Relaxed structures: InGa3As2P2

One point defect at a time was put into InGa3As2P2: In-on-Ga antisite (site 2 of 6); As vacancy (site 3 of 4); Ga-on-In antisite (next to 4 As). The perfect cell has 32 atoms. Its lattice was held, and the atoms relaxed.

InGa3As2P2 (Pm), relaxed in PBEsol (ABINIT):
{"group": "Pm", "cell": {"a": 5.653, "b": 3.995, "c": 16.028, "beta": 90.01}, "sites": [["As", "1a", 0.7407, 0, 0.2559], ["As", "1a", 0.779, 0, 0.997], ["As", "1b", 0.2382, 0.5, 0.1344], ["As", "1b", 0.2408, 0.5, 0.8628], ["Ga", "1a", 0.0072, 0, 0.6277], ["Ga", "1a", 0.0073, 0, 0.378], ["Ga", "1a", 0.9922, 0, 0.1303], ["Ga", "1a", 0.9923, 0, 0.8633], ["Ga", "1b", 0.4905, 0.5, 0.2576], ["Ga", "1b", 0.5065, 0.5, 0.7428], ["In", "1b", 0.4916, 0.5, 0.9991], ["In", "1b", 0.5082, 0.5, 0.5012], ["P", "1a", 0.7424, 0, 0.7438], ["P", "1a", 0.7819, 0, 0.5026], ["P", "1b", 0.2393, 0.5, 0.3745], ["P", "1b", 0.242, 0.5, 0.6289]]}

A neutral In-on-Ga antisite (site 2 of 6) in InGa3As2P2 (Pm), 32-atom cell, relaxed in PBEsol (ABINIT):
32
Lattice="-5.6529 3.9952 -0.0004 5.6529 3.9952 0.0004 -0.0011 -3.9952 -16.0282" pbc="T T T"
In -2.782 -1.988 -16.005
In -2.782 1.988 -16.005
As 1.286 0 -15.915
As -1.338 -1.993 -13.85
As -1.338 1.993 -13.85
Ga 0.043 3.995 -13.948
Ga 0.044 0 -13.838
As -4.183 0 -11.945
As 1.481 0 -11.863
Ga -2.77 1.995 -11.888
Ga 2.883 2 -11.887
P -1.345 1.996 -10.024
P 4.308 1.999 -10.024
Ga -0.04 3.995 -10.002
Ga -0.04 0 -9.938
P 1.24 0 -7.956
In -2.87 1.999 -8.005
In 2.783 1.997 -8.004
P 1.246 3.995 -8.027
Ga -0.042 0 -5.969
P -1.352 2.006 -5.972
P 4.3 1.989 -5.972
Ga -0.034 3.995 -6.044
P 1.501 3.995 -4.25
Ga -2.867 2.001 -4.174
Ga 2.786 1.995 -4.173
P 1.45 0 -4.112
Ga 0.032 0 -2.201
As -1.454 1.908 -2.201
In 0.053 3.995 -2.175
As -1.454 6.083 -2.201
As -4.416 3.995 -0.061

A neutral Ga-on-In antisite (next to 4 As) in InGa3As2P2 (Pm), 32-atom cell, relaxed in PBEsol (ABINIT):
32
Lattice="-5.6529 3.9952 -0.0004 5.6529 3.9952 0.0004 -0.0011 -3.9952 -16.0282" pbc="T T T"
Ga 0.044 0.003 -13.983
As -1.392 1.998 -14.023
Ga 0.044 3.992 -13.983
As -1.341 -1.998 -13.872
As -4.201 -0.006 -11.951
As 1.452 0.006 -11.95
Ga -2.776 1.998 -11.983
Ga 2.877 1.998 -11.897
P -1.369 1.998 -10.078
Ga -0.048 0.001 -9.98
P 4.288 1.998 -10.01
Ga -0.048 3.994 -9.98
P 1.223 0 -7.972
In -2.875 1.998 -8.023
In 2.777 1.998 -7.959
P 1.223 3.995 -7.972
Ga -0.043 0 -5.956
P -1.377 1.998 -5.96
Ga -0.043 3.995 -5.956
P 4.276 1.998 -5.896
Ga -2.864 1.998 -4.121
P -4.207 3.99 -4.082
P 1.446 4.001 -4.081
Ga 2.79 1.998 -4.048
As -1.354 1.998 -2.198
Ga 0.048 -0.002 -2.145
Ga 0.048 3.997 -2.145
As -1.399 5.993 -2.062
In -2.773 1.998 -0.014
As 1.349 3.908 -0.046
As -4.304 4.083 -0.046
Ga -2.793 5.993 -0.025
